Relaxed structures: Pd

Films of Pd with (001) faces were cut to different thicknesses. Each has the bulk's composition, and bare surfaces. The in-plane lattice was held at the bulk's, and all atoms relaxed.

The (001) surface of Pd (Fm-3m), 13.7 Å film, relaxed in r2SCAN:
7
Lattice="2.7637 0 0 0 2.7637 0 0 0 24.7255" pbc="T T F"
Pd 1.382 1.382 6.534
Pd 0 0 8.465
Pd 1.382 1.382 10.412
Pd 0 0 12.363
Pd 1.382 1.382 14.314
Pd 0 0 16.26
Pd 1.382 1.382 18.192

The (001) surface of Pd (Fm-3m), 17.6 Å film, relaxed in r2SCAN:
9
Lattice="2.7637 0 0 0 2.7637 0 0 0 28.634" pbc="T T F"
Pd 1.382 1.382 6.535
Pd 0 0 8.464
Pd 1.382 1.382 10.409
Pd 0 0 12.362
Pd 1.382 1.382 14.317
Pd 0 0 16.272
Pd 1.382 1.382 18.225
Pd 0 0 20.17
Pd 1.382 1.382 22.099
